Crystal record: Ga2NI (P3m1)

This crystal was built from Ga2PI (P3m1; itself made from GaSe by substitution) by replacing P by N.

We optimised the atoms and lattice with plane-wave rVV10 in the DFT code, keeping the symmetry.

Computing times, on virtual CPUs of a shared Intel Xeon (Granite Rapids) server
Method | k-points | One run
rVV10 | 10×10×1 | 2.6 min on 1 CPU
r2SCAN | 10×10×1 | 1.9 min on 1 CPU
One run is the wall time to compute the 16-atom cell from scratch, at fixed geometry with those k-points, plus any analysis of its bands, orbitals and charges, which differs between methods.

An atom moved by 1.0 Å as the cell relaxed, so its bonds may not be those that it was built with. The cell's proportions changed by 26% as it relaxed. A machine-learned potential finds that this structure, once disturbed, distorts and gains at least 199 meV per atom. The density of states is a broadened average over interpolated bands, and can be 20% or more from the value at the Fermi level itself. The formation energy's elemental references include the I2 molecule. The geometry comes from the rVV10 functional, which tends to make lattice constants too large, by up to about 3%.

The crystal is trigonal (P3m1). Its primitive cell in POSCAR format:
Ga2NI
1.0
3.3199 0 0
-1.6599 2.8751 0
0 0 37.7926
N Ga I
4 8 4
Direct
0 0 0.6952
0.6667 0.3333 0.9462
0.6667 0.3333 0.0477
0.3333 0.6667 0.4453
0.3333 0.6667 0.21
0 0 0.5287
0.6667 0.3333 0.6932
0 0 0.0476
0.3333 0.6667 0.2816
0.6667 0.3333 0.7813
0 0 0.9457
0 0 0.4414
0 0 0.354
0 0 0.1409
0.3333 0.6667 0.6029
0 0 0.8534

Method | Formation energy (eV/atom) | Volume per atom (Å³) | Density of states within 0.4 eV of E_F (states/eV per atom)
rVV10 | −0.068 | 22.55 | 0.31

It has no band gap in rVV10, and the states at the Fermi level are mainly I p and Ga p.